Mg8Te3Se5 (Cm)

This crystal was modelled from ZnTe (R-3m) by replacing 62.5% of the Te by Se in an ordered pattern, then replacing Zn by Mg.

Method
Our DFT code relaxed the cell in rVV10, with our DFT code's soft PAW datasets, plane waves to 420 eV, Gaussian smearing of 0.1 eV. That geometry also served for G0W0@r2SCAN (VASP).

Computing times, on virtual CPUs of a shared AMD EPYC server
Method | k-points | One run
rVV10 (our DFT code) | 4×4×4 | 93 s on 2 CPUs
HSE06 (our DFT code) | 4×4×4 | 1.8 min on 8 CPUs
G0W0@r2SCAN (VASP) | 2×2×2 | not given
One run is the wall time to compute the 16-atom cell from scratch, at fixed geometry with those k-points, plus any analysis of its bands, orbitals and charges, which differs between methods.

The G0W0@r2SCAN gap is rough, as its basis and k-mesh aren't fully converged. Spin-orbit coupling is left out of the properties listed below, though the crystal holds Te. The geometry comes from the rVV10 functional, which tends to make lattice constants too large, by up to about 3%.

Structure
The crystal is monoclinic (Cm). Its primitive cell in POSCAR format:
Mg8Te3Se5
1.0
-0.2664 -5.0599 -6.7255
-4.6661 2.694 -7.0108
4.2488 2.7606 -6.7255
Mg Se Te
8 5 3
Direct
0.8974 0.8647 0.8974
0.8867 0.3853 0.3887
0.3913 0.8617 0.3913
0.3887 0.3853 0.8867
0.0986 0.6177 0.6137
0.1033 0.1354 0.1033
0.6137 0.6177 0.0986
0.6098 0.1245 0.6098
0.7447 0.7706 0.7447
0.7488 0.2672 0.2522
0.2522 0.2672 0.7488
0.2497 0.7322 0.7456
0.7456 0.7322 0.2497
0.2258 0.7566 0.2258
0.271 0.2391 0.271
0.7728 0.2427 0.7728

Stability
At 0 K, rVV10 finds almost no stiffness against one strain.

Properties
Property | Method and value
Band gap (eV) | rVV10 gives 1.59, G0W0@r2SCAN gives 3.25
Formation energy (eV/atom) | rVV10 gives −1.014
Volume per atom (Å³) | rVV10 gives 29.55

In rVV10 the gap is direct; the valence edge is mainly Te p and Se p. r2SCAN+rVV10 in our DFT code has no result, as its relaxation didn't settle in 14 steps.